Relaxed structures: Hf2TaS2Se4

One point defect at a time was put into Hf2TaS2Se4: Ta-on-Hf antisite (next to 3 S and 3 Se); Ta vacancy. The perfect cell has 36 atoms. Its lattice was held, and the atoms relaxed.

A neutral Ta-on-Hf antisite (next to 3 S and 3 Se) in Hf2TaS2Se4 (P3m1), 36-atom cell, relaxed in r2SCAN+D3(BJ):
{"group": "P3m1", "cell": {"a": 7.248, "c": 18.316}, "sites": [["Hf", "1a", 0, 0, 0.0009], ["Hf", "3d", 0, 0.5, 0.0008], ["Hf", "3d", 0.0004, 0.5002, 0.6551], ["S", "1b", "1/3", "2/3", 0.4189], ["S", "1c", "2/3", "1/3", 0.5778], ["S", "3d", 0.1614, 0.3229, 0.5793], ["S", "3d", 0.3331, 0.1665, 0.4186], ["Se", "1b", "1/3", "2/3", 0.0888], ["Se", "1b", "1/3", "2/3", 0.7443], ["Se", "1c", "2/3", "1/3", 0.2564], ["Se", "1c", "2/3", "1/3", 0.9128], ["Se", "3d", 0.1666, 0.3332, 0.9129], ["Se", "3d", 0.1668, 0.3336, 0.2564], ["Se", "3d", 0.3282, 0.1641, 0.7445], ["Se", "3d", 0.3335, 0.1667, 0.0889], ["Ta", "1a", 0, 0, 0.343], ["Ta", "1a", 0, 0, 0.658], ["Ta", "3d", 0.5001, 0.0002, 0.3433]]}

A neutral Ta-on-Hf antisite (next to 3 S and 3 Se) in Hf2TaS2Se4 (P3m1), 36-atom cell, relaxed in rVV10:
{"group": "P3m1", "cell": {"a": 7.338, "c": 18.317}, "sites": [["Hf", "1a", 0, 0, 0.0009], ["Hf", "3d", 0, 0.5, 0.0007], ["Hf", "3d", 0.0007, 0.5003, 0.6544], ["S", "1b", "1/3", "2/3", 0.4203], ["S", "1c", "2/3", "1/3", 0.5766], ["S", "3d", 0.1615, 0.323, 0.578], ["S", "3d", 0.333, 0.1665, 0.4201], ["Se", "1b", "1/3", "2/3", 0.0904], ["Se", "1b", "1/3", "2/3", 0.7456], ["Se", "1c", "2/3", "1/3", 0.255], ["Se", "1c", "2/3", "1/3", 0.9111], ["Se", "3d", 0.1666, 0.3332, 0.9112], ["Se", "3d", 0.1668, 0.3336, 0.2549], ["Se", "3d", 0.3286, 0.1643, 0.7459], ["Se", "3d", 0.3335, 0.1668, 0.0905], ["Ta", "1a", 0, 0, 0.3435], ["Ta", "1a", 0, 0, 0.658], ["Ta", "3d", 0.5001, 0.0002, 0.3438]]}

A neutral Ta vacancy in Hf2TaS2Se4 (P3m1), 36-atom cell, relaxed in r2SCAN+D3(BJ):
{"group": "P3m1", "cell": {"a": 7.248, "c": 18.316}, "sites": [["Hf", "1b", "1/3", "2/3", 0.0017], ["Hf", "1b", "1/3", "2/3", 0.6547], ["Hf", "3d", 0.3331, 0.1665, 0.6548], ["Hf", "3d", 0.3336, 0.1668, 0.0017], ["S", "1a", 0, 0, 0.5778], ["S", "1c", "2/3", "1/3", 0.4188], ["S", "3d", 0.1611, 0.3223, 0.413], ["S", "3d", 0.5, 0, 0.5774], ["Se", "1a", 0, 0, 0.2552], ["Se", "1a", 0, 0, 0.9136], ["Se", "1c", "2/3", "1/3", 0.0894], ["Se", "1c", "2/3", "1/3", 0.7439], ["Se", "3d", 0.0002, 0.5001, 0.9136], ["Se", "3d", 0.1668, 0.3336, 0.0897], ["Se", "3d", 0.1668, 0.3337, 0.7439], ["Se", "3d", 0.5084, 0.0168, 0.26], ["Ta", "3d", 0.3285, 0.1643, 0.3465]]}

A neutral Ta vacancy in Hf2TaS2Se4 (P3m1), 36-atom cell, relaxed in rVV10:
{"group": "P3m1", "cell": {"a": 7.338, "c": 18.317}, "sites": [["Hf", "1b", "1/3", "2/3", 0.0017], ["Hf", "1b", "1/3", "2/3", 0.654], ["Hf", "3d", 0.3331, 0.1665, 0.6542], ["Hf", "3d", 0.3337, 0.1668, 0.0017], ["S", "1a", 0, 0, 0.5766], ["S", "1c", "2/3", "1/3", 0.4198], ["S", "3d", 0.162, 0.324, 0.4143], ["S", "3d", 0.5, 0, 0.5761], ["Se", "1a", 0, 0, 0.254], ["Se", "1a", 0, 0, 0.9118], ["Se", "1c", "2/3", "1/3", 0.0911], ["Se", "1c", "2/3", "1/3", 0.7452], ["Se", "3d", 0.0003, 0.5002, 0.9118], ["Se", "3d", 0.1668, 0.3336, 0.0914], ["Se", "3d", 0.1669, 0.3337, 0.7451], ["Se", "3d", 0.5084, 0.0167, 0.2585], ["Ta", "3d", 0.3278, 0.1639, 0.3475]]}
